Crystal record: HoCoIn (Pnma)

The starting structure is that of CaPtPb (Pnma), with Ca replaced by Ho, Pt replaced by Co, and Pb replaced by In.

Method
VASP relaxed the atoms and the lattice in PBE, with PBE PAW potentials (Co, In_d, Ho_3), a 520 eV cutoff, Gaussian smearing of 0.1 eV and 4×7×3 k-points along the computed cell's own vectors. The spins are collinear and spin–orbit coupling is left out, so no moment has an orbital part. An atom's moment is the part within a sphere round it, so the atoms' moments needn't add up to the cell's.

Computing times, on virtual CPUs of a shared Intel Xeon server
Method | k-points | Work | Runs | Total CPU time
PBE (VASP) | 4×7×3 | 1 cell of 12 atoms, relaxed | 7 | 18 h
A total includes any relaxation, mostly from another method's geometry, and further runs for band edges, spin states, other properties or references, whose cells and meshes can differ.

The 4f electrons of Ho are frozen in the core, as in Ho³⁺, so no computed moment includes theirs. By Hund's rules the free ion has 10 μB, from spin and orbit together, and a crystal's field can lower that. The PBE formation energy is against the pure elements, each relaxed by the same method, and has no fitted corrections. In a test on known compounds, such values lay typically 0.05 eV per atom from measured enthalpies, and over 0.18 in one case of ten. It doesn't show whether the crystal is stable against other compounds.

Structure
The crystal is orthorhombic, Pnma (No. 62), with a = 6.969 Å, b = 4.047 Å, c = 8.453 Å. These and the sites are of the conventional cell, and the computed one has 12 atoms.

Element | Site | Position | Spin moment in PBE, without the 4f electrons of Ho (μB)
Co | 4c | 0.2436, 1/4, 0.8593 | 0.00
In | 4c | 0.1497, 3/4, 0.0567 | 0.00
Ho | 4c | 0.4712, 1/4, 0.1794 | 0.00

Results
Property | Method and value
Net spin moment of the 12-atom cell, without the 4f electrons of Ho | PBE gives 0.00 μB
Formation energy | PBE gives −0.306 eV/atom
Volume | PBE gives 19.87 Å³ per atom

In PBE the state given has no atom with a moment of 0.1 μB or more, and no gap or one of under 0.1 eV. Its spins started with sizes of 2.5 μB on Co. The crystal was first relaxed from a start with parallel spins, and two other patterns of signs were then tried at that geometry. Both ended with much the same moments as the first. An order that wasn't tried may lie lower. The relaxation kept the symmetry of the atoms and their starting spins. Any distortions of under 0.02 Å were then averaged out.